Relaxed structures: TaMoSe2Te2

Biaxial strain was applied to TaMoSe2Te2 in the (0001) plane. Positive strain is tensile. The atoms and the rest of the lattice relaxed, so that the only stress is the imposed one.

TaMoSe2Te2 (P3m1), relaxed in rev-vdW-DF2 (VASP):
{"group": "P3m1", "cell": {"a": 3.489, "c": 13.508}, "sites": [["Mo", "1b", "1/3", "2/3", 0.2658], ["Se", "1a", 0, 0, 0.3839], ["Se", "1b", "1/3", "2/3", 0.6122], ["Ta", "1a", 0, 0, 0.7329], ["Te", "1a", 0, 0, 0.1289], ["Te", "1b", "1/3", "2/3", 0.8762]]}

TaMoSe2Te2 (P3m1), +0.8% biaxial strain in the (0001) plane, relaxed in rev-vdW-DF2 (VASP):
{"group": "P3m1", "cell": {"a": 3.517, "c": 13.466}, "sites": [["Mo", "1b", "1/3", "2/3", 0.2657], ["Se", "1a", 0, 0, 0.3834], ["Se", "1b", "1/3", "2/3", 0.6128], ["Ta", "1a", 0, 0, 0.733], ["Te", "1a", 0, 0, 0.1291], ["Te", "1b", "1/3", "2/3", 0.876]]}

TaMoSe2Te2 (P3m1), +1.6% biaxial strain in the (0001) plane, relaxed in rev-vdW-DF2 (VASP):
{"group": "P3m1", "cell": {"a": 3.545, "c": 13.414}, "sites": [["Mo", "1b", "1/3", "2/3", 0.2655], ["Se", "1a", 0, 0, 0.383], ["Se", "1b", "1/3", "2/3", 0.6133], ["Ta", "1a", 0, 0, 0.7331], ["Te", "1a", 0, 0, 0.1292], ["Te", "1b", "1/3", "2/3", 0.8759]]}

TaMoSe2Te2 (P3m1), +2.4% biaxial strain in the (0001) plane, relaxed in rev-vdW-DF2 (VASP):
{"group": "P3m1", "cell": {"a": 3.573, "c": 13.361}, "sites": [["Mo", "1b", "1/3", "2/3", 0.2653], ["Se", "1a", 0, 0, 0.3826], ["Se", "1b", "1/3", "2/3", 0.6138], ["Ta", "1a", 0, 0, 0.7333], ["Te", "1a", 0, 0, 0.1291], ["Te", "1b", "1/3", "2/3", 0.8759]]}

TaMoSe2Te2 (P3m1), +2.4% biaxial strain in the (0001) plane, other dimensions held, relaxed in rev-vdW-DF2 (VASP):
{"group": "P3m1", "cell": {"a": 3.573, "c": 13.508}, "sites": [["Mo", "1b", "1/3", "2/3", 0.2655], ["Se", "1a", 0, 0, 0.3817], ["Se", "1b", "1/3", "2/3", 0.6147], ["Ta", "1a", 0, 0, 0.733], ["Te", "1a", 0, 0, 0.1307], ["Te", "1b", "1/3", "2/3", 0.8743]]}
